Computed properties of Al4P2BiSb (P2/m)

This crystal was modelled from Al2AsSb (R-3m; itself made from InSb by substitution) by replacing As by P, then making a 1 + 1 superlattice of Sb and Bi (11-20) planes (on the ordered crystal's own axes).

The geometry is from r2SCAN (VASP, 450 eV cutoff) under symmetry constraints. Values from PBEsol (VASP) and the machine-learned potential SevenNet-l3i5 follow a separate relaxation.

Computing times, on virtual CPUs of a shared Intel Xeon server
Method | k-points | One run
r2SCAN (VASP) | 10×6×6 | 4 min on 2 CPUs
PBEsol (VASP) | 10×6×6 | 2.9 min on 1 CPU
rMS-RPBEl (VASP) | 10×6×6 | 6.3 min on 1 CPU
r2SCAN+D4 (VASP) | 10×6×6 | 2.1 min on 2 CPUs
HSE06 (VASP) | 10×6×6 | 21 min on 16 CPUs
SevenNet-l3i5 | n/a | under 1 s on 1 CPU
One run is the wall time to compute the 8-atom cell from scratch, at fixed geometry with those k-points, plus any analysis of its bands, orbitals and charges, which differs between methods. HSE06 (VASP) takes its exact exchange from every second k-point along each axis.

The formation energy's elemental references include orthorhombic P. Optical values are for the mean permittivity over polarisations, from direct transitions, broadened by 0.1 eV or more, and lack excitons, local fields and phonons. They have a k-mesh of their own (14×10×10), which can leave them a few per cent off. Free electrons have Gaussian fillings of 0.2 eV here, and an assumed damping of 0.1 eV. In tests on known metals, the reflectance of orange or red light was typically 5 points off, but up to 30 in coloured ones such as copper and gold. In tests on known crystals, the index and extinction at 193 nm were typically 0.1 off, and at times 0.6. A review of the runs doubts the refractive index at 589 nm and reflectance at 589 nm, as the k-mesh, or the interpolation on it, may be too coarse.

The crystal is monoclinic (P2/m). Its primitive cell in POSCAR format:
Al4P2BiSb
1.0
0 0 -3.7071
1.9696 -6.1466 0
-7.0538 -0.016 0
Al P Bi Sb
4 2 1 1
Direct
0 0.7388 0.2052
0.5 0.2304 0.2005
0 0.2612 0.7948
0.5 0.7696 0.7995
0 0 0
0.5 0.5 0
0 0.5 0.5
0.5 0 0.5

Formation energy (eV/atom): r2SCAN gives −0.095, PBEsol gives −0.129, SevenNet-l3i5 gives −0.109
Volume per atom (Å³): r2SCAN gives 20.11, PBEsol gives 19.87, SevenNet-l3i5 gives 20.54
Reflectance at 589 nm (%): r2SCAN gives 42.3, PBEsol gives 52.6
Refractive index at 589 nm: r2SCAN gives 3.01, PBEsol gives 4.05
Extinction coefficient at 193 nm: r2SCAN gives 2.62, PBEsol gives 2.55
Bulk modulus (GPa): SevenNet-l3i5 gives 65

It has no band gap in r2SCAN, and the states at the Fermi level are mainly Bi p, Sb p and Al s. It has none in HSE06 either.

At 0 K, SevenNet-l3i5 finds it unstable, with imaginary vibration at the zone centre (down to 44i cm⁻¹).